Relaxed structures: HfZrBr4Cl4

A uniaxial stress strained HfZrBr4Cl4 along [100]. Positive strain is tensile. Indices refer to the conventional cell of the ordered crystal (P2). The atoms and the rest of the lattice relaxed, so that the only stress is the imposed one.

HfZrBr4Cl4 (P2), -1.5% uniaxial strain along [100], relaxed in PBE+D3(BJ) (VASP):
{"group": "P2", "cell": {"a": 6.242, "b": 7.706, "c": 6.423, "beta": 105.21}, "sites": [["Br", "2e", 0.2225, 0.8682, 0.7688], ["Br", "2e", 0.2332, 0.386, 0.7485], ["Cl", "2e", 0.273, 0.6012, 0.2857], ["Cl", "2e", 0.2799, 0.1442, 0.2613], ["Hf", "1d", 0.5, 0.3376, 0.5], ["Zr", "1b", 0, 0.6633, 0.5]]}

HfZrBr4Cl4 (P2), +1.5% uniaxial strain along [100], relaxed in PBE+D3(BJ) (VASP):
{"group": "P2", "cell": {"a": 6.433, "b": 7.602, "c": 6.477, "beta": 107.09}, "sites": [["Br", "2e", 0.2216, 0.8693, 0.7708], ["Br", "2e", 0.242, 0.3829, 0.7453], ["Cl", "2e", 0.2648, 0.6038, 0.2884], ["Cl", "2e", 0.2805, 0.1435, 0.2594], ["Hf", "1d", 0.5, 0.34, 0.5], ["Zr", "1b", 0, 0.6611, 0.5]]}

HfZrBr4Cl4 (P2), +3% uniaxial strain along [100], relaxed in PBE+D3(BJ) (VASP):
{"group": "P2", "cell": {"a": 6.498, "b": 7.558, "c": 6.528, "beta": 107.69}, "sites": [["Br", "2e", 0.228, 0.1305, 0.7809], ["Br", "2e", 0.2563, 0.6185, 0.7549], ["Cl", "2e", 0.2585, 0.8567, 0.2826], ["Cl", "2e", 0.2901, 0.3949, 0.2621], ["Hf", "1d", 0.5, 0.6587, 0.5], ["Zr", "1c", 0.5, 0.3402, 0]]}

HfZrBr4Cl4 (P2), +3% uniaxial strain along [100], other dimensions held, relaxed in PBE+D3(BJ) (VASP):
{"group": "P2", "cell": {"a": 6.455, "b": 7.653, "c": 6.527, "beta": 106.29}, "sites": [["Br", "2e", 0.2289, 0.1334, 0.7877], ["Br", "2e", 0.2561, 0.6167, 0.7605], ["Cl", "2e", 0.2595, 0.8537, 0.2885], ["Cl", "2e", 0.2905, 0.3967, 0.267], ["Hf", "1d", 0.5, 0.6578, 0.5], ["Zr", "1c", 0.5, 0.3412, 0]]}
